Relaxed structures: Si2CGe

One point defect at a time was put into Si2CGe: Ge vacancy (site 2 of 3); Ge vacancy (site 3 of 3). The perfect cell has 36 atoms. Its lattice was held, and the atoms relaxed.

Si2CGe (P3m1), relaxed in PBE (GPAW):
{"group": "P3m1", "cell": {"a": 3.48, "c": 17.848}, "sites": [["C", "1b", "1/3", "2/3", 0.3094], ["C", "1c", "2/3", "1/3", 0.4472], ["C", "1c", "2/3", "1/3", 0.7823], ["Ge", "1b", "1/3", "2/3", 0.6119], ["Ge", "1b", "1/3", "2/3", 0.9464], ["Ge", "1c", "2/3", "1/3", 0.1404], ["Si", "1b", "1/3", "2/3", 0.2022], ["Si", "1b", "1/3", "2/3", 0.4767], ["Si", "1b", "1/3", "2/3", 0.8114], ["Si", "1c", "2/3", "1/3", 0.0076], ["Si", "1c", "2/3", "1/3", 0.3401], ["Si", "1c", "2/3", "1/3", 0.6745]]}

A neutral Ge vacancy (site 2 of 3) in Si2CGe (P3m1), 36-atom cell, relaxed in PBE (GPAW):
{"group": "P31m", "cell": {"a": 6.027, "c": 17.848}, "sites": [["C", "1a", 0, 0, 0.3105], ["C", "2b", "1/3", "2/3", 0.3103], ["C", "3c", 0, 0.3233, 0.7775], ["C", "3c", 0, 0.3433, 0.4505], ["Ge", "1a", 0, 0, 0.948], ["Ge", "2b", "1/3", "2/3", 0.6173], ["Ge", "2b", "1/3", "2/3", 0.9397], ["Ge", "3c", 0, 0.3346, 0.1396], ["Si", "1a", 0, 0, 0.2033], ["Si", "1a", 0, 0, 0.4962], ["Si", "1a", 0, 0, 0.8122], ["Si", "2b", "1/3", "2/3", 0.2038], ["Si", "2b", "1/3", "2/3", 0.4811], ["Si", "2b", "1/3", "2/3", 0.801], ["Si", "3c", 0, 0.2475, 0.6687], ["Si", "3c", 0, 0.3334, 0.3448], ["Si", "3c", 0, 0.3409, 0.006]]}

A neutral Ge vacancy (site 3 of 3) in Si2CGe (P3m1), 36-atom cell, relaxed in PBE (GPAW):
{"group": "P31m", "cell": {"a": 6.027, "c": 17.848}, "sites": [["C", "1a", 0, 0, 0.3096], ["C", "2b", "1/3", "2/3", 0.3064], ["C", "3c", 0, 0.3345, 0.447], ["C", "3c", 0, 0.3411, 0.7862], ["Ge", "1a", 0, 0, 0.6144], ["Ge", "2b", "1/3", "2/3", 0.6141], ["Ge", "2b", "1/3", "2/3", 0.954], ["Ge", "3c", 0, 0.3282, 0.1311], ["Si", "1a", 0, 0, 0.2024], ["Si", "1a", 0, 0, 0.478], ["Si", "1a", 0, 0, 0.8311], ["Si", "2b", "1/3", "2/3", 0.1975], ["Si", "2b", "1/3", "2/3", 0.4783], ["Si", "2b", "1/3", "2/3", 0.8173], ["Si", "3c", 0, 0.2406, 0.9946], ["Si", "3c", 0, 0.3332, 0.6798], ["Si", "3c", 0, 0.3336, 0.3388]]}
